Trigonal HfTi6C2N5 from first principles

The starting structure is that of TiN (Fm-3m), with 2/7 of the N replaced by C and 1/7 of the Ti replaced by Hf in one ordered arrangement.

How was it computed?
VASP relaxed the cell in PBEsol, with PBE PAW potentials (C, N, Ti_sv, Hf_pv), a 520 eV cutoff, Gaussian smearing of 0.1 eV. A copy was also relaxed with the machine-learned potential MACE-MPA-0.

Computing times, on virtual CPUs of a shared server
Method | k-points | One run
PBEsol (VASP) | 11×11×11 | 3.3 min on 16 CPUs
MACE-MPA-0 | n/a | under 1 s on 1 CPU
One run is the wall time to compute the 14-atom cell from scratch, at fixed geometry with those k-points, plus any analysis of its bands, orbitals and charges, which differs between methods.

The density of states is a broadened average over interpolated bands, and can be 20% or more from the value at the Fermi level itself. The formation energy's elemental references include diamond-cubic C.

What does the calculation predict?
Property | Method and value
Formation energy (eV/atom) | PBEsol gives −1.659, MACE-MPA-0 gives −1.533
Volume per atom (Å³) | PBEsol gives 9.79, MACE-MPA-0 gives 10.09
Bulk modulus (GPa) | MACE-MPA-0 gives 268
Density of states within 0.4 eV of E_F (states/eV per atom) | PBEsol gives 0.33

It has no band gap in PBEsol, and the states at the Fermi level are mainly Ti d.

What is known of its stability?
At 0 K, MACE-MPA-0 finds no imaginary vibration in a supercell of 56 atoms.

Where are the atoms?
The crystal is trigonal (R3m). Its primitive cell in extended XYZ format, in Å:
14
Lattice="-1.5135 2.6215 0 -1.5135 -2.6215 0 1.5135 -0.8738 17.2687" pbc="T T T"
C -1.514 -0.874 6.209
C 0 0 3.702
N 0 -1.748 16.122
N -1.514 -0.874 13.461
N 0 0 11.044
N 0 -1.748 8.655
N -1.514 0.874 1.254
Ti 0 0 0.058
Ti 0 -1.748 12.217
Ti -1.514 -0.874 9.863
Ti 0 0 7.392
Ti -1.514 0.874 4.954
Ti -1.514 -0.874 2.516
Hf 0 0 14.8